Relaxed structures: Y2Pt6Al

In Y2Pt6Al, every Pt atom was replaced by Pd, Ag, Ir or Au. Each began in the structure of Y2Pt6Al, and the atoms and the lattice relaxed within its symmetry.

Y2Pt6Al (C2/m), relaxed in SG4 (VASP):
{"group": "C2/m", "cell": {"a": 9.5, "b": 5.539, "c": 6.196, "beta": 103.97}, "sites": [["Al", "2a", 0, 0, 0], ["Pt", "4i", 0.1206, 0, 0.6909], ["Pt", "8j", 0.1328, 0.2578, 0.3123], ["Y", "4i", 0.1462, 0.5, 0.8624]]}

Y2Pd6Al (C2/m), relaxed in PBEsol (VASP):
{"group": "C2/m", "cell": {"a": 9.628, "b": 5.61, "c": 5.98, "beta": 104.29}, "sites": [["Al", "2a", 0, 0, 0], ["Pd", "4i", 0.1255, 0, 0.6967], ["Pd", "8j", 0.1303, 0.2598, 0.314], ["Y", "4i", 0.1443, 0.5, 0.8413]]}

Y2Pd6Al (C2/m), relaxed in SG4 (VASP):
{"group": "C2/m", "cell": {"a": 9.624, "b": 5.615, "c": 5.979, "beta": 104.22}, "sites": [["Al", "2a", 0, 0, 0], ["Pd", "4i", 0.1258, 0, 0.6967], ["Pd", "8j", 0.1298, 0.2598, 0.3151], ["Y", "4i", 0.1446, 0.5, 0.8416]]}

Y2Ag6Al (C2/m), relaxed in PBEsol (VASP):
{"group": "C2/m", "cell": {"a": 9.737, "b": 5.809, "c": 6.371, "beta": 102.22}, "sites": [["Ag", "4i", 0.1299, 0, 0.6943], ["Ag", "8j", 0.1236, 0.2627, 0.3341], ["Al", "2a", 0, 0, 0], ["Y", "4i", 0.1531, 0.5, 0.8643]]}

Y2Ag6Al (C2/m), relaxed in SG4 (VASP):
{"group": "C2/m", "cell": {"a": 9.73, "b": 5.814, "c": 6.383, "beta": 102.08}, "sites": [["Ag", "4i", 0.1303, 0, 0.6945], ["Ag", "8j", 0.1231, 0.2626, 0.3354], ["Al", "2a", 0, 0, 0], ["Y", "4i", 0.1534, 0.5, 0.8641]]}

Y2Ir6Al (C2/m), relaxed in PBEsol (VASP):
{"group": "C2/m", "cell": {"a": 9.338, "b": 5.447, "c": 6.237, "beta": 103.5}, "sites": [["Al", "2a", 0, 0, 0], ["Ir", "4i", 0.1101, 0, 0.6698], ["Ir", "8j", 0.135, 0.2647, 0.3306], ["Y", "4i", 0.1521, 0.5, 0.8612]]}

Y2Ir6Al (C2/m), relaxed in SG4 (VASP):
{"group": "C2/m", "cell": {"a": 9.33, "b": 5.446, "c": 6.237, "beta": 103.45}, "sites": [["Al", "2a", 0, 0, 0], ["Ir", "4i", 0.11, 0, 0.6697], ["Ir", "8j", 0.1349, 0.265, 0.3316], ["Y", "4i", 0.1525, 0.5, 0.8619]]}

Y2Au6Al (started in C2/m), unstable to distortion according to a learned potential, relaxed in PBEsol (VASP) (doubtful: it relaxed to a cell whose proportions differ from the given one's by over 8%):
{"group": "P-3m1", "cell": {"a": 6.139, "c": 5.381}, "sites": [["Al", "1a", 0, 0, 0], ["Au", "6i", 0.1807, 0.3615, 0.308], ["Y", "2d", "1/3", "2/3", 0.8287]]}

Y2Au6Al (C2/m), unstable to distortion according to a learned potential, relaxed in SG4 (VASP):
{"group": "C2/m", "cell": {"a": 10.545, "b": 6.083, "c": 5.459, "beta": 90.03}, "sites": [["Al", "2a", 0, 0, 0], ["Au", "4i", 0.1799, 0, 0.3095], ["Au", "8j", 0.09, 0.2695, 0.6901], ["Y", "4i", 0.1666, 0.5, 0.1675]]}

Y2Ir6Al (C2/m), held on the lattice of Y2Pt6Al, relaxed in r2SCAN (VASP):
{"group": "C2/m", "cell": {"a": 9.599, "b": 5.58, "c": 6.244, "beta": 104.18}, "sites": [["Al", "2a", 0, 0, 0], ["Ir", "4i", 0.1098, 0, 0.6695], ["Ir", "8j", 0.1356, 0.2652, 0.33], ["Y", "4i", 0.1511, 0.5, 0.8543]]}

Y2Ir6Al (C2/m), held on the lattice of Y2Pt6Al, relaxed in PBEsol (VASP):
{"group": "C2/m", "cell": {"a": 9.514, "b": 5.541, "c": 6.202, "beta": 104.06}, "sites": [["Al", "2a", 0, 0, 0], ["Ir", "4i", 0.1105, 0, 0.6698], ["Ir", "8j", 0.1353, 0.2657, 0.3309], ["Y", "4i", 0.1514, 0.5, 0.8544]]}

Y2Ir6Al (C2/m), held on the lattice of Y2Pt6Al, relaxed in SG4 (VASP):
{"group": "C2/m", "cell": {"a": 9.5, "b": 5.539, "c": 6.195, "beta": 103.97}, "sites": [["Al", "2a", 0, 0, 0], ["Ir", "4i", 0.1104, 0, 0.6699], ["Ir", "8j", 0.1351, 0.266, 0.3318], ["Y", "4i", 0.1517, 0.5, 0.8553]]}
